Crystal record: Ca2Mg3Cu2 (C2/m)

The starting structure is a calculated one from the Alexandria database (agm005555831).

We optimised the atoms and lattice with plane-wave r2SCAN in VASP, keeping the symmetry. For comparison we relaxed it with PBEsol (Quantum ESPRESSO) and the machine-learned potential PET-OMat-S.

Computing times, on virtual CPUs of a shared AMD EPYC server
Method | k-points | One run
r2SCAN (VASP) | 9×9×5 | not given
r2SCAN (GPAW) | 9×9×5 | 8.1 min on 8 CPUs
PBEsol (Quantum ESPRESSO) | 9×9×5 | not given
r2SCAN-L (VASP) | 9×9×5 | not given
PET-OMat-S | n/a | under 1 s on 1 CPU
One run is the wall time to compute the 7-atom cell from scratch, at fixed geometry with those k-points, plus any analysis of its bands, orbitals and charges, which differs between methods.

The density of states is a broadened average over interpolated bands, and can be 20% or more from the value at the Fermi level itself.

Method | Formation energy (eV/atom) | Volume per atom (Å³) | Bulk modulus (GPa) | Density of states at E_F (states/eV per atom)
r2SCAN | −0.109 | 22.81 | n/a | 0.45
PBEsol | −0.110 | 22.08 | n/a | 0.49
PET-OMat-S | −0.134 | 22.94 | 38 | n/a

It has no band gap in r2SCAN.

At 0 K, PET-OMat-S finds no imaginary vibration in a supercell of 56 atoms.

The crystal is monoclinic (C2/m). Its primitive cell in POSCAR format:
Ca2Mg3Cu2
1.0
5.3718 -2.1256 -0.0204
5.3718 2.1256 -0.0204
-3.2218 0 7.0032
Mg Ca Cu
3 2 2
Direct
0 0 0
0.1385 0.1385 0.4376
0.8615 0.8615 0.5624
0.3581 0.3581 0.2148
0.6419 0.6419 0.7852
0.3598 0.3598 0.7949
0.6402 0.6402 0.2051